Computed properties of MnCoCdSi (P4mm)

The starting structure is that of FeAl (Pm-3m), with Fe replaced by equal parts of Mn and Co and Al replaced by equal parts of Cd and Si in one ordered arrangement.

How was it computed?
The geometry is from PBEsol (GPAW, 650 eV cutoff) under symmetry constraints. Single-point runs followed with r2SCAN+rVV10 (VASP). Values from the machine-learned potential MACE-MPA-0 follow a separate relaxation.

Computing times, on virtual CPUs of a shared Intel Xeon server
Method | k-points | One run
PBEsol (GPAW) | 14×14×6 | 2.8 min on 4 CPUs
r2SCAN+rVV10 (VASP) | 14×14×6 | not given
MACE-MPA-0 | n/a | under 1 s on 1 CPU
One run is the wall time to compute the 4-atom cell from scratch, at fixed geometry with those k-points, plus any analysis of its bands, orbitals and charges, which differs between methods.

The formation energy's elemental references include antiferromagnetic fcc Mn. The density of states is a broadened average over interpolated bands, and can be 20% or more from the value at the Fermi level itself. Bulk MnCoCdSi was computed with parallel spins. At its relaxed geometry under PBEsol, the lower of two antiparallel starts ends about 20 meV per magnetic atom higher, and no other order was tried.

What does the calculation predict?
Property | Method and value
Formation energy (eV/atom) | PBEsol gives −0.182, MACE-MPA-0 gives −0.160
Spin moment per atom (μB) | PBEsol gives 0.62, r2SCAN+rVV10 gives 0.69
Volume per atom (Å³) | PBEsol gives 12.91, MACE-MPA-0 gives 13.71
Bulk modulus (GPa) | MACE-MPA-0 gives 111
Density of states at E_F (states/eV per atom) | PBEsol gives 0.39, r2SCAN+rVV10 gives 0.36
Shear modulus (GPa) | MACE-MPA-0 gives 61
Debye temperature from elasticity (K) | MACE-MPA-0 gives 390

It has no band gap in PBEsol, and the states at the Fermi level are mainly Co d and Mn d.

What is known of its stability?
At 0 K, PBEsol in the program VASP finds no imaginary vibration at the zone centre.

Where are the atoms?
The crystal is tetragonal, P4mm (No. 99), with a = 2.746 Å, c = 6.851 Å. Its sites are Si 1a (0, 0, 0.518); Mn 1b (1/2, 1/2, 0.294); Co 1b (1/2, 1/2, 0.698); Cd 1a (0, 0, 0.989).